Relaxed structures from a DFT study of Ta on In's site in ZnInGaO4 (R3m); ordered model

They can include metastable forms, forms that only their symmetry keeps from distorting, and reference structures, such as a clean host or a free molecule. Many lattices were held, and may come from another functional.

A supercell with the defect (9 Ga, 8 In, 36 O, 1 Ta and 9 Zn atoms, charge +2), relaxed in r2SCAN:
63
Lattice="-4.9757 -8.6182 0 -9.9514 0 0 3.3171 -3.8303 -8.603" pbc="T T T"
Zn -3.33 -9.567 -8.574
Zn -4.975 -6.716 -8.575
Zn -1.666 -6.705 -8.54
O -1.663 -10.508 -8.09
O 0.009 -7.665 -8.05
O -4.957 -4.802 -8.09
O -1.66 -4.776 -8.05
O 1.643 -4.795 -8.074
O -8.292 -10.531 -8.047
O -4.975 -10.527 -8.025
O -6.629 -7.661 -8.025
O -3.333 -7.668 -8.014
O -6.631 -3.829 -6.187
Ga -11.608 -10.547 -6.128
Ga -8.302 -10.539 -6.071
Ga -4.971 -10.539 -6.053
Ga -9.953 -7.661 -6.083
Ga -6.636 -7.654 -6.053
Ga -3.315 -7.66 -6.06
O -1.658 -6.703 -6.11
Ga -8.282 -4.782 -6.125
Ga -4.987 -4.78 -6.128
Ga -1.659 -4.79 -6.083
O -9.97 -9.589 -6.037
O -6.639 -9.579 -6.014
O -3.298 -9.592 -6.026
O -8.293 -6.685 -6.029
O -4.98 -6.679 -6.025
O -3.338 -3.841 -6.037
O 0.015 -3.841 -6.029
O -9.965 -7.654 -4.125
O -3.306 -7.654 -4.115
O -6.633 -7.625 -4.067
O -1.66 -4.804 -4.125
O -8.13 -4.693 -4.094
O -5.139 -4.688 -4.09
O -6.63 -2.106 -4.09
O -3.351 -1.935 -4.071
O 0.032 -1.932 -4.067
In -13.271 -9.558 -3.062
In -9.944 -9.555 -3.07
In -8.31 -6.712 -3.076
In -4.961 -6.714 -3.063
In -9.968 -3.841 -3.076
In -3.295 -3.835 -3.07
In -6.634 -9.576 -3.017
In -11.606 -6.701 -3.049
Ta -6.626 -3.826 -2.994
O -11.604 -8.657 -2.024
O -8.302 -8.605 -1.987
O -4.964 -8.611 -1.985
O -9.913 -5.723 -2.009
O -3.348 -5.721 -2.024
O -6.641 -5.552 -1.993
O -8.13 -2.976 -1.993
O -5.14 -2.969 -1.979
O -1.652 -2.887 -1.986
Zn -11.601 -8.613 -0.032
Zn -8.297 -8.607 -0.013
Zn -4.977 -8.617 -0.01
Zn -9.946 -5.74 -0.007
Zn -3.31 -5.738 -0.032
Zn -11.604 -2.879 -0.013

A supercell with the defect (25 Ga, 24 In, 100 O, 1 Ta and 25 Zn atoms, charge +2), relaxed in r2SCAN:
175
Lattice="-8.2929 -4.7879 8.603 0 9.5758 8.603 -8.2929 4.7879 -8.603" pbc="T T T"
O -8.293 4.788 -6.165
Ga -9.935 3.84 -6.125
Ga -6.65 3.84 -6.125
Ga -8.293 6.685 -6.125
O -9.785 3.927 -4.081
O -6.801 3.927 -4.081
O -8.293 6.51 -4.081
In -13.279 1.909 -3.073
In -9.972 1.896 -3.066
In -6.614 1.896 -3.066
In -3.306 1.909 -3.073
In -11.636 4.78 -3.067
In -4.949 4.78 -3.067
In -9.957 7.688 -3.066
In -6.628 7.688 -3.067
In -8.293 10.546 -3.073
Ta -8.293 4.788 -2.973
O -11.57 2.896 -2.016
O -5.016 2.896 -2.016
O -8.293 3.066 -1.978
O -9.785 5.649 -1.978
O -6.802 5.649 -1.978
O -8.293 8.572 -2.016
Zn -9.957 -0.002 0.002
Zn -6.628 -0.002 0.002
Zn -11.62 2.867 -0.015
Zn -4.965 2.867 -0.015
Zn -3.312 5.742 0.002
Zn -8.293 8.63 -0.015
Zn -4.977 8.624 0.002
Zn -8.293 2.875 0.066
Zn -9.95 5.744 0.066
Zn -6.636 5.744 0.066
O -13.28 1.909 0.565
O -9.96 1.926 0.551
O -6.626 1.926 0.551
O -3.306 1.909 0.565
O -11.605 4.775 0.551
O -8.293 4.788 0.584
O -4.981 4.776 0.551
O -9.938 7.662 0.551
O -6.648 7.662 0.551
O -8.293 10.546 0.565
Ga -11.616 -0.959 2.519
Ga -8.293 -0.954 2.523
Ga -4.97 -0.959 2.519
O -9.96 0.003 2.506
O -6.626 0.003 2.506
Ga -13.288 1.904 2.534
Ga -9.962 1.913 2.54
Ga -6.624 1.913 2.54
Ga -3.297 1.904 2.534
O -11.636 2.858 2.536
O -8.293 2.865 2.51
O -4.95 2.858 2.536
Ga -14.931 4.784 2.519
Ga -11.617 4.78 2.54
Ga -4.969 4.78 2.54
Ga -1.654 4.784 2.519
O -13.27 5.737 2.506
O -9.958 5.749 2.51
O -6.627 5.75 2.51
O -3.315 5.737 2.506
Ga -13.266 7.659 2.523
Ga -9.948 7.671 2.54
Ga -6.637 7.671 2.54
Ga -3.32 7.659 2.523
O -11.603 8.624 2.506
O -8.293 8.648 2.536
O -4.982 8.624 2.506
Ga -11.608 10.539 2.519
Ga -4.977 10.539 2.519
Ga -8.293 10.556 2.534
O -13.299 -0.012 2.577
O -3.286 -0.012 2.577
O -14.953 2.852 2.577
O -1.632 2.852 2.577
Ga -8.293 4.788 2.561
O -9.947 11.524 2.577
O -6.639 11.524 2.577
O -11.614 -0.96 4.476
O -8.293 -0.951 4.475
O -4.972 -0.96 4.476
O -13.311 1.891 4.527
O -9.959 1.916 4.493
O -6.626 1.916 4.493
O -3.275 1.891 4.527
O -14.931 4.786 4.476
O -11.613 4.781 4.493
O -8.293 4.788 4.496
O -4.973 4.781 4.493
O -1.654 4.786 4.476
O -13.263 7.658 4.475
O -9.946 7.667 4.493
O -6.639 7.667 4.493
O -3.322 7.658 4.475
O -11.61 10.538 4.476
O -4.975 10.538 4.476
O -8.293 10.582 4.527
In -8.293 -2.874 5.531
In -14.928 8.619 5.531
In -1.658 8.619 5.531
In -9.946 0.002 5.555
In -6.639 0.002 5.555
In -11.606 2.875 5.578
In -8.293 2.872 5.574
In -4.98 2.875 5.578
In -13.265 5.749 5.555
In -9.952 5.746 5.574
In -6.633 5.746 5.574
In -3.321 5.749 5.555
In -11.611 8.613 5.555
In -8.293 8.614 5.578
In -4.974 8.613 5.555
O -9.96 -1.918 6.599
O -6.626 -1.918 6.599
O -11.63 0.949 6.625
O -4.955 0.949 6.625
O -8.293 0.95 6.625
O -13.287 3.817 6.625
O -9.953 3.829 6.629
O -6.632 3.829 6.629
O -3.299 3.817 6.625
O -14.934 6.697 6.599
O -11.616 6.707 6.625
O -8.293 6.705 6.629
O -4.969 6.707 6.625
O -1.652 6.697 6.599
O -13.267 9.585 6.599
O -9.949 9.598 6.625
O -6.637 9.598 6.625
O -3.319 9.585 6.599
Zn -9.953 -1.919 8.559
Zn -6.633 -1.919 8.559
Zn -8.293 0.949 8.599
Zn -4.98 0.954 8.605
Zn -9.952 3.83 8.603
Zn -6.633 3.83 8.603
Zn -3.316 3.836 8.605
Zn -14.932 6.704 8.559
Zn -11.617 6.708 8.599
Zn -8.293 6.704 8.603
Zn -4.968 6.708 8.599
Zn -1.654 6.704 8.559
Zn -13.272 9.579 8.559
Zn -3.314 9.579 8.559
O -8.293 -2.865 9.13
O -14.921 8.615 9.13
O -1.665 8.615 9.13
O -9.953 -0.025 9.162
O -6.632 -0.025 9.162
O -11.619 2.868 9.156
O -8.293 2.864 9.152
O -4.967 2.868 9.156
O -13.291 5.756 9.162
O -9.959 5.75 9.152
O -6.626 5.75 9.152
O -3.294 5.756 9.162
O -11.631 8.633 9.162
O -8.293 8.628 9.156
O -4.955 8.633 9.162
O -8.293 0.952 11.109
Ga -8.293 2.873 11.117
O -9.955 3.829 11.103
O -6.631 3.829 11.103
Ga -9.951 5.745 11.117
Ga -6.635 5.745 11.117
O -11.615 6.706 11.109
O -8.293 6.707 11.103
O -4.971 6.706 11.109
O -8.293 2.874 13.068
O -9.95 5.745 13.068
O -6.635 5.745 13.068
O -8.293 4.788 15.198
Zn -8.293 4.788 17.158

A supercell with the defect (9 Ga, 8 In, 36 O, 1 Ta and 9 Zn atoms, charge +2), relaxed in HSE06:
63
Lattice="-4.9688 -8.6062 0 -9.9376 0 0 3.3125 -3.825 -8.6122" pbc="T T T"
Zn -3.325 -9.552 -8.588
Zn -4.967 -6.708 -8.589
Zn -1.665 -6.698 -8.555
O -8.28 -10.517 -8.051
O -1.659 -10.497 -8.095
O 0.008 -7.656 -8.053
O -4.952 -4.793 -8.095
O -1.658 -4.77 -8.053
O 1.644 -4.787 -8.078
O -4.969 -10.512 -8.029
O -6.62 -7.651 -8.029
O -3.327 -7.657 -8.012
O -6.621 -3.824 -6.18
Ga -11.591 -10.533 -6.139
Ga -8.291 -10.525 -6.077
Ga -4.963 -10.526 -6.061
Ga -9.939 -7.65 -6.09
Ga -6.628 -7.642 -6.061
Ga -3.31 -7.649 -6.065
O -1.655 -6.694 -6.107
Ga -8.27 -4.775 -6.134
Ga -4.979 -4.772 -6.139
Ga -1.657 -4.783 -6.09
O -9.957 -9.577 -6.041
O -6.63 -9.566 -6.016
O -3.291 -9.582 -6.031
O -8.282 -6.674 -6.035
O -4.974 -6.667 -6.03
O -3.335 -3.836 -6.041
O 0.017 -3.837 -6.035
O -9.948 -7.644 -4.13
O -6.625 -7.613 -4.071
O -3.304 -7.645 -4.122
O -1.657 -4.794 -4.13
O -8.119 -4.687 -4.094
O -5.13 -4.683 -4.089
O -6.621 -2.103 -4.09
O -3.348 -1.933 -4.072
O 0.033 -1.931 -4.071
In -13.253 -9.545 -3.074
In -9.93 -9.541 -3.08
In -11.59 -6.692 -3.068
In -8.299 -6.703 -3.085
In -4.954 -6.705 -3.074
In -9.955 -3.835 -3.085
In -3.29 -3.83 -3.08
In -6.625 -9.563 -3.031
Ta -6.617 -3.821 -3.011
O -11.589 -8.643 -2.044
O -8.289 -8.594 -2.003
O -4.957 -8.6 -2.005
O -9.9 -5.716 -2.029
O -3.342 -5.715 -2.044
O -6.631 -5.541 -2.007
O -8.115 -2.973 -2.007
O -5.137 -2.967 -1.993
O -1.65 -2.882 -2.003
Zn -11.585 -8.601 -0.041
Zn -8.285 -8.596 -0.021
Zn -4.97 -8.606 -0.023
Zn -9.932 -5.733 -0.017
Zn -3.305 -5.731 -0.041
Zn -1.65 -2.875 -0.021

A supercell with the defect (9 Ga, 8 In, 36 O, 1 Ta and 9 Zn atoms, charge +2), relaxed in PBEsol:
63
Lattice="-4.9748 -8.6167 0 -9.9497 0 0 3.3166 -3.8296 -8.5971" pbc="T T T"
Zn -3.329 -9.566 -8.571
Zn -4.975 -6.714 -8.572
Zn -1.665 -6.705 -8.538
O -8.289 -10.529 -8.05
O -1.661 -10.505 -8.09
O 0.01 -7.665 -8.052
O -4.955 -4.801 -8.09
O -1.659 -4.774 -8.052
O 1.642 -4.795 -8.073
O -4.975 -10.526 -8.027
O -6.629 -7.66 -8.027
O -3.333 -7.667 -8.013
O -6.629 -3.829 -6.193
Ga -11.605 -10.545 -6.124
Ga -8.3 -10.538 -6.071
Ga -4.969 -10.538 -6.055
Ga -9.951 -7.659 -6.085
Ga -6.635 -7.652 -6.055
Ga -3.315 -7.659 -6.06
O -1.657 -6.703 -6.114
Ga -8.28 -4.781 -6.12
Ga -4.985 -4.779 -6.124
Ga -1.659 -4.789 -6.085
O -9.967 -9.588 -6.034
O -6.638 -9.578 -6.012
O -3.297 -9.592 -6.024
O -8.292 -6.685 -6.026
O -4.98 -6.678 -6.022
O -3.336 -3.839 -6.035
O 0.015 -3.84 -6.025
O -9.965 -7.652 -4.125
O -3.305 -7.653 -4.115
O -6.632 -7.624 -4.064
O -1.66 -4.805 -4.125
O -8.125 -4.69 -4.094
O -5.141 -4.685 -4.09
O -6.629 -2.11 -4.09
O -3.35 -1.935 -4.068
O 0.032 -1.931 -4.065
In -13.268 -9.558 -3.063
In -9.944 -9.554 -3.072
In -11.604 -6.7 -3.051
In -8.309 -6.709 -3.079
In -4.961 -6.712 -3.064
In -9.965 -3.841 -3.08
In -3.296 -3.835 -3.071
In -6.633 -9.574 -3.015
Ta -6.624 -3.825 -2.986
O -11.603 -8.657 -2.026
O -8.301 -8.603 -1.989
O -4.962 -8.609 -1.985
O -9.911 -5.722 -2.012
O -3.349 -5.72 -2.026
O -6.641 -5.55 -1.989
O -8.128 -2.977 -1.99
O -5.139 -2.969 -1.974
O -1.651 -2.888 -1.989
Zn -11.6 -8.612 -0.034
Zn -8.294 -8.607 -0.019
Zn -4.976 -8.616 -0.011
Zn -9.943 -5.739 -0.013
Zn -3.31 -5.738 -0.035
Zn -1.652 -2.877 -0.018
